Ga2SeTe2 (R3m)

This crystal was derived from Sb2SeTe2 (R3m; itself made from Sb2Te3 by substitution) by replacing Sb by Ga.

How was it computed?
We optimised the atoms and lattice with plane-wave rev-vdW-DF2 in VASP, keeping the symmetry.

Computing times, on virtual CPUs of a shared server
Method | k-points | One run
rev-vdW-DF2 (VASP) | 10×10×10 | 2.6 min on 1 CPU
SCAN (VASP) | 10×10×10 | 10 min on 2 CPUs
One run is the wall time to compute the 5-atom cell from scratch, at fixed geometry with those k-points, plus any analysis of its bands, orbitals and charges, which differs between methods.

A machine-learned potential finds that this structure, once disturbed, distorts and gains at least 20 meV per atom. The density of states is a broadened average over interpolated bands, and can be 20% or more from the value at the Fermi level itself.

Where are the atoms?
The crystal is trigonal (R3m). Its primitive cell in POSCAR format:
Ga2SeTe2
1.0
3.9096 0 0
-1.9548 -3.3858 0
0 2.2572 -9.6073
Se Ga Te
1 2 2
Direct
0.7786 0.5572 0.3358
0.6021 0.2041 0.8062
0.403 0.806 0.209
0.2157 0.4315 0.6472
0.0006 0.0012 0.0017

What does the calculation predict?
Property | rev-vdW-DF2
Formation energy (eV/atom) | −0.241
Volume per atom (Å³) | 25.43
Density of states at E_F (states/eV per atom) | 0.42

It has no band gap in rev-vdW-DF2, and the states at the Fermi level are mainly Te p.

What has been measured?
A sample of this composition has been made, with a cell that fits F-43m (Abdul-Jabbar et al., 2015).